Relaxed structures: MnFeCoSi

One point defect at a time was put into MnFeCoSi: Co-on-Si antisite; Mn-on-Co antisite; Mn vacancy. The perfect cell has 32 atoms. Its lattice was held, and the atoms relaxed.

A neutral Co-on-Si antisite in MnFeCoSi (F-43m), 32-atom cell, spin-polarized, relaxed in LDA (Quantum ESPRESSO):
{"group": "F-43m", "cell": {"a": 10.962}, "sites": [["Co", "4d", 0.25, 0.25, 0.75], ["Co", "16e", 0.1226, 0.1226, 0.8774], ["Co", "16e", 0.1258, 0.1258, 0.3742], ["Fe", "4a", 0, 0, 0], ["Fe", "4b", 0, 0, 0.5], ["Fe", "24g", 0.0048, 0.25, 0.75], ["Mn", "16e", 0.1234, 0.1234, 0.6234], ["Mn", "16e", 0.1258, 0.1258, 0.1258], ["Si", "4c", 0.25, 0.25, 0.25], ["Si", "24f", 0, 0, 0.2503]]}

A neutral Mn-on-Co antisite in MnFeCoSi (F-43m), 32-atom cell, spin-polarized, relaxed in LDA (Quantum ESPRESSO):
{"group": "F-43m", "cell": {"a": 10.962}, "sites": [["Co", "4b", 0, 0, 0.5], ["Co", "24g", 0.0003, 0.25, 0.25], ["Fe", "16e", 0.1244, 0.1244, 0.1244], ["Fe", "16e", 0.1244, 0.1244, 0.6244], ["Mn", "4a", 0, 0, 0], ["Mn", "4c", 0.25, 0.25, 0.25], ["Mn", "4d", 0.25, 0.25, 0.75], ["Mn", "24f", 0, 0, 0.2491], ["Si", "16e", 0.1251, 0.1251, 0.3749], ["Si", "16e", 0.126, 0.126, 0.874]]}

A neutral Mn vacancy in MnFeCoSi (F-43m), 32-atom cell, spin-polarized, relaxed in LDA (Quantum ESPRESSO):
{"group": "F-43m", "cell": {"a": 10.962}, "sites": [["Co", "4a", 0, 0, 0], ["Co", "4b", 0, 0, 0.5], ["Co", "24g", 0.002, 0.25, 0.25], ["Fe", "16e", 0.1246, 0.1246, 0.1246], ["Fe", "16e", 0.1299, 0.1299, 0.6299], ["Mn", "4c", 0.25, 0.25, 0.25], ["Mn", "24f", 0, 0, 0.2492], ["Si", "16e", 0.1242, 0.1242, 0.3758], ["Si", "16e", 0.1286, 0.1286, 0.8714]]}
